Relaxed structures: AuMnSn

One point defect at a time was put into AuMnSn: Sn vacancy; Au vacancy; Mn-on-Au antisite. The perfect cell has 24 atoms. Its lattice was held, and the atoms relaxed.

AuMnSn (F-43m), spin-polarized, relaxed in r2SCAN (VASP):
{"group": "F-43m", "cell": {"a": 6.348}, "sites": [["Au", "4c", 0.25, 0.25, 0.25], ["Mn", "4b", 0, 0, 0.5], ["Sn", "4a", 0, 0, 0]]}

A neutral Sn vacancy in AuMnSn (F-43m), 24-atom cell, spin-polarized, relaxed in r2SCAN (VASP):
{"group": "F-43m", "cell": {"a": 12.697}, "sites": [["Au", "16e", 0.1241, 0.1241, 0.3759], ["Au", "16e", 0.126, 0.126, 0.874], ["Mn", "4c", 0.25, 0.25, 0.25], ["Mn", "4d", 0.25, 0.25, 0.75], ["Mn", "24f", 0, 0, 0.248], ["Sn", "4b", 0, 0, 0.5], ["Sn", "24g", 0.0028, 0.25, 0.25]]}

A neutral Sn vacancy in AuMnSn (F-43m), 24-atom cell, spin-polarized, relaxed in PBEsol (GPAW):
{"group": "F-43m", "cell": {"a": 12.533}, "sites": [["Au", "16e", 0.1235, 0.1235, 0.8765], ["Au", "16e", 0.1246, 0.1246, 0.3754], ["Mn", "4c", 0.25, 0.25, 0.25], ["Mn", "4d", 0.25, 0.25, 0.75], ["Mn", "24f", 0, 0, 0.249], ["Sn", "4b", 0, 0, 0.5], ["Sn", "24g", 0.0015, 0.25, 0.25]]}

A neutral Au vacancy in AuMnSn (F-43m), 24-atom cell, spin-polarized, relaxed in r2SCAN (VASP):
{"group": "F-43m", "cell": {"a": 12.697}, "sites": [["Au", "4b", 0, 0, 0.5], ["Au", "24g", 0.0007, 0.25, 0.25], ["Mn", "16e", 0.1188, 0.1188, 0.8812], ["Mn", "16e", 0.1266, 0.1266, 0.3734], ["Sn", "16e", 0.1173, 0.1173, 0.1173], ["Sn", "16e", 0.1254, 0.1254, 0.6254]]}

A neutral Au vacancy in AuMnSn (F-43m), 24-atom cell, spin-polarized, relaxed in PBEsol (GPAW):
{"group": "F-43m", "cell": {"a": 12.533}, "sites": [["Au", "4b", 0, 0, 0.5], ["Au", "24g", 0.0027, 0.25, 0.25], ["Mn", "16e", 0.12, 0.12, 0.88], ["Mn", "16e", 0.1258, 0.1258, 0.3742], ["Sn", "16e", 0.1131, 0.1131, 0.1131], ["Sn", "16e", 0.1256, 0.1256, 0.6256]]}
